Relaxed structures: Sr5AgZn4

Films of Sr5AgZn4 with (101) faces were cut to different thicknesses. Each has the bulk's composition, and bare surfaces. Indices refer to the conventional cell of the ordered crystal (P4/mmm). On the cubic axes of the simpler crystal in which Zn and Ag aren't told apart, (101) is of the type {510}. The in-plane lattice was held at the bulk's, and all atoms relaxed.

Sr5AgZn4 (P4/mmm), relaxed in PBEsol:
{"group": "P4/mmm", "cell": {"a": 3.798, "c": 19.44}, "sites": [["Ag", "1d", 0.5, 0.5, 0.5], ["Sr", "1a", 0, 0, 0], ["Sr", "2g", 0, 0, 0.1995], ["Sr", "2g", 0, 0, 0.3995], ["Zn", "2h", 0.5, 0.5, 0.0998], ["Zn", "2h", 0.5, 0.5, 0.2998]]}

The (101) surface of Sr5AgZn4 (P4/mmm), 3.7 Å film, relaxed in PBEsol:
10
Lattice="19.808 0 0 0 3.7981 0 0 0 15.9836" pbc="T T F"
Sr 10.709 0 6.049
Zn 1.587 1.899 6.773
Zn 6.64 1.899 7.591
Sr 3.952 0 7.903
Sr 19.08 0 7.992
Ag 9.176 1.899 7.992
Sr 14.399 0 8.081
Zn 11.711 1.899 8.393
Zn 16.764 1.899 9.21
Sr 7.642 0 9.934

The (101) surface of Sr5AgZn4 (P4/mmm), 3.7 Å film, relaxed in r2SCAN:
10
Lattice="20.1499 0 0 0 3.8515 0 0 0 15.9836" pbc="T T F"
Sr 10.835 0 6.005
Zn 1.639 1.926 6.888
Zn 6.797 1.926 7.613
Sr 4.099 0 7.848
Sr 19.409 0 7.992
Ag 9.334 1.926 7.992
Sr 14.569 0 8.136
Zn 11.871 1.926 8.371
Zn 17.029 1.926 9.096
Sr 7.833 0 9.979

The (101) surface of Sr5AgZn4 (P4/mmm), 7.5 Å film, relaxed in PBEsol:
20
Lattice="19.808 0 0 0 3.7981 0 0 0 19.7113" pbc="T T F"
Zn 1.974 1.899 6.597
Sr 11.125 0 6.789
Zn 4.543 1.899 6.807
Sr 15.067 0 7.347
Sr 19.158 0 7.966
Sr 6.933 0 8.512
Sr 3.067 0 8.84
Ag 9.715 1.899 8.807
Zn 12.543 1.899 8.918
Zn 16.888 1.899 9.348
Zn 0.735 1.899 10.363
Zn 5.08 1.899 10.793
Sr 14.556 0 10.872
Ag 7.908 1.899 10.905
Sr 10.69 0 11.199
Sr 18.273 0 11.745
Sr 2.556 0 12.365
Sr 6.498 0 12.922
Zn 13.08 1.899 12.905
Zn 15.649 1.899 13.114

The (101) surface of Sr5AgZn4 (P4/mmm), 7.5 Å film, relaxed in r2SCAN:
20
Lattice="20.1499 0 0 0 3.8515 0 0 0 19.7113" pbc="T T F"
Zn 2.013 1.926 6.55
Sr 11.311 0 6.79
Zn 4.584 1.926 6.771
Sr 15.32 0 7.325
Sr 19.488 0 7.946
Sr 7.026 0 8.495
Sr 3.108 0 8.821
Ag 9.868 1.926 8.801
Zn 12.762 1.926 8.906
Zn 17.179 1.926 9.305
Zn 0.748 1.926 10.406
Zn 5.165 1.926 10.805
Sr 14.819 0 10.89
Ag 8.06 1.926 10.91
Sr 10.901 0 11.216
Sr 18.589 0 11.765
Sr 2.607 0 12.386
Sr 6.617 0 12.922
Zn 13.343 1.926 12.94
Zn 15.914 1.926 13.161

The (101) surface of Sr5AgZn4 (P4/mmm), 11.2 Å film, relaxed in PBEsol:
30
Lattice="19.808 0 0 0 3.7981 0 0 0 23.439" pbc="T T F"
Zn 1.948 1.899 6.47
Sr 11.038 0 6.922
Zn 4.529 1.899 6.919
Sr 15.063 0 7.351
Sr 19.08 0 7.84
Sr 2.87 0 8.768
Ag 9.293 1.899 8.816
Zn 12.842 1.899 8.843
Sr 6.742 0 8.94
Zn 16.846 1.899 9.36
Zn 0.656 1.899 10.167
Sr 10.839 0 10.717
Zn 4.515 1.899 10.692
Sr 14.61 0 11.011
Sr 18.351 0 11.719
Ag 8.447 1.899 11.719
Sr 2.285 0 12.428
Sr 6.056 0 12.721
Zn 12.38 1.899 12.747
Zn 16.239 1.899 13.272
Zn 0.049 1.899 14.079
Sr 10.153 0 14.499
Zn 4.053 1.899 14.596
Ag 7.602 1.899 14.623
Sr 14.025 0 14.671
Sr 17.623 0 15.599
Sr 1.832 0 16.088
Sr 5.857 0 16.517
Zn 12.366 1.899 16.52
Zn 14.947 1.899 16.968

The (101) surface of Sr5AgZn4 (P4/mmm), 11.2 Å film, relaxed in r2SCAN:
30
Lattice="20.1499 0 0 0 3.8515 0 0 0 23.439" pbc="T T F"
Zn 1.941 1.926 6.386
Zn 4.506 1.926 6.784
Sr 11.179 0 6.941
Sr 15.286 0 7.312
Sr 19.38 0 7.797
Sr 2.891 0 8.709
Sr 6.788 0 8.801
Ag 9.377 1.926 8.847
Zn 13.047 1.926 8.826
Zn 17.116 1.926 9.308
Zn 0.666 1.926 10.147
Zn 4.583 1.926 10.644
Sr 11.024 0 10.752
Sr 14.859 0 11.02
Sr 18.668 0 11.719
Ag 8.593 1.926 11.719
Sr 2.327 0 12.419
Sr 6.163 0 12.687
Zn 12.603 1.926 12.795
Zn 16.52 1.926 13.292
Zn 0.071 1.926 14.131
Sr 10.399 0 14.638
Zn 4.14 1.926 14.613
Ag 7.81 1.926 14.592
Sr 14.295 0 14.73
Sr 17.956 0 15.642
Sr 1.901 0 16.127
Sr 6.007 0 16.498
Zn 12.68 1.926 16.655
Zn 15.245 1.926 17.053

The (101) surface of Sr5AgZn4 (P4/mmm), 14.9 Å film, relaxed in PBEsol:
40
Lattice="19.808 0 0 0 3.7981 0 0 0 27.1666" pbc="T T F"
Zn 1.961 1.899 6.613
Sr 11.173 0 6.683
Zn 4.535 1.899 6.933
Sr 15.132 0 7.326
Sr 19.139 0 7.861
Ag 9.334 1.899 8.489
Zn 12.856 1.899 8.7
Sr 2.973 0 8.893
Sr 6.75 0 8.89
Zn 16.856 1.899 9.347
Zn 0.639 1.899 10.19
Sr 10.782 0 10.496
Zn 4.81 1.899 10.914
Sr 14.549 0 11
Ag 8.161 1.899 11.189
Sr 18.296 0 11.69
Sr 2.328 0 12.419
Zn 12.299 1.899 12.693
Sr 6.253 0 13.05
Zn 16.07 1.899 13.273
Zn 0.096 1.899 13.893
Sr 9.914 0 14.116
Zn 3.867 1.899 14.474
Sr 13.838 0 14.748
Sr 17.678 0 15.477
Ag 8.006 1.899 15.978
Sr 1.618 0 16.167
Zn 11.357 1.899 16.252
Sr 5.385 0 16.67
Zn 15.527 1.899 16.976
Zn 19.118 1.899 17.819
Sr 9.417 0 18.277
Sr 13.194 0 18.273
Zn 3.31 1.899 18.466
Ag 6.832 1.899 18.678
Sr 16.836 0 19.306
Sr 1.034 0 19.841
Zn 11.632 1.899 20.233
Sr 4.994 0 20.484
Zn 14.206 1.899 20.554
